Orthorhombic ZrAlSi4 from first principles

ZrAlSi4 was modelled from TiAlSi4 (F222; itself made from TiSi2 by substitution) by replacing Ti by Zr.

Structure relaxed by PBE in the program VASP. Relaxed separately: the machine-learned potential PET-OMat-S.

Computing times, on virtual CPUs of a shared server
Method | k-points | One run
PBE (VASP) | 10×10×10 | 4.2 min on 2 CPUs
r2SCAN+rVV10 (VASP) | 10×10×10 | 13 min on 4 CPUs
PET-OMat-S | n/a | under 1 s on 1 CPU
One run is the wall time to compute the 6-atom cell from scratch, at fixed geometry with those k-points, plus any analysis of its bands, orbitals and charges, which differs between methods.

A machine-learned potential finds that this structure, once disturbed, distorts and gains at least 28 meV per atom. The density of states is a broadened average over interpolated bands, and can be 20% or more from the value at the Fermi level itself.

Method | Formation energy (eV/atom) | Volume per atom (Å³) | Density of states at E_F (states/eV per atom)
PBE | −0.050 | 15.98 | 0.52
PET-OMat-S | −0.063 | 16.09 | n/a

It has no band gap in PBE, and the states at the Fermi level are mainly Zr d and Si p.

At 0 K, PET-OMat-S finds it unstable against strain.

data_ZrAlSi4
_symmetry_space_group_name_H-M 'F222'
_symmetry_Int_Tables_number 22
_cell_length_a 4.961
_cell_length_b 8.521
_cell_length_c 9.069
_cell_angle_alpha 90
_cell_angle_beta 90
_cell_angle_gamma 90
loop_
_atom_site_label
_atom_site_fract_x
_atom_site_fract_y
_atom_site_fract_z
Al1 0.25 0.25 0.75
Si1 0 0.1552 0
Si2 0.25 0.0979 0.25
Zr1 0 0 0.5